Crystal record: TbMoFe11 (Imm2)

The starting structure is Materials Project mp-1217545.

Method
VASP relaxed the atoms and the lattice in PBE, with PBE PAW potentials (Fe_pv, Mo_pv, Tb_3), a 520 eV cutoff, Gaussian smearing of 0.1 eV and 6×6×6 k-points along the computed cell's own vectors. The spins are collinear and spin–orbit coupling is left out, so no moment has an orbital part. An atom's moment is the part within a sphere round it, so the atoms' moments needn't add up to the cell's. In a test, such moments on V to Ni lay typically 0.2 to 0.4 μB from measured ordered moments. In a test, a search of spin orders like the one below ended with antiparallel spins for three in four known antiferromagnets, and with parallel ones for seven in eight ferromagnets.

Computing times, on virtual CPUs of a shared Intel Xeon server
Method | k-points | Work | Runs | Total CPU time
PBE (VASP) | 6×6×6 | 1 cell of 13 atoms, relaxed | 7 | 37 h
A total includes any relaxation, mostly from another method's geometry, and further runs for band edges, spin states, other properties or references, whose cells and meshes can differ.

The 4f electrons of Tb are frozen in the core, as in Tb³⁺, so no computed moment includes theirs. By Hund's rules the free ion has 9 μB, from spin and orbit together, and a crystal's field can lower that. The PBE formation energy is against the pure elements, each relaxed by the same method, and has no fitted corrections. In a test on known compounds, such values lay typically 0.05 eV per atom from measured enthalpies, and over 0.18 in one case of ten. It doesn't show whether the crystal is stable against other compounds.

Results
Property | Method and value
Net spin moment of the 13-atom cell, without the 4f electrons of Tb | PBE gives 20.80 μB
Formation energy | PBE gives −0.014 eV/atom
Volume | PBE gives 12.97 Å³ per atom

In PBE the state given has antiparallel spins that don't cancel, and no gap or one of under 0.1 eV. Its spins started with sizes of 3 μB on Fe. The crystal was first relaxed from a start with parallel spins, and two other patterns of signs were then tried at that geometry. The first state is the one given. The nearest other had antiparallel spins that cancel, and lay 24 meV per atom of Fe above it. An order that wasn't tried may lie lower. The relaxation kept the symmetry of the atoms and their starting spins. Any distortions of under 0.02 Å were then averaged out.

Structure
The crystal is orthorhombic, Imm2 (No. 44), with a = 4.694 Å, b = 8.432 Å, c = 8.519 Å. These and the sites are of the conventional cell, and the computed one has 13 atoms.

Element | Site | Position | Spin moment in PBE, without the 4f electrons of Tb (μB)
Fe | 2b | 0, 1/2, 0.2670 | 2.21
Fe | 2b | 1/2, 0, 0.2305 | 1.95
Fe | 4d | 0, 0.2790, 0.5014 | 2.20
Fe | 8e | 0.2505, 0.2503, 0.2487 | 1.75
Fe | 2a | 0, 0, 0.6414 | 1.94
Fe | 4d | 0, 0.3579, 0.0003 | 2.45
Mo | 2a | 0, 0, 0.3691 | −0.84
Tb | 2a | 0, 0, 0.9937 | −0.37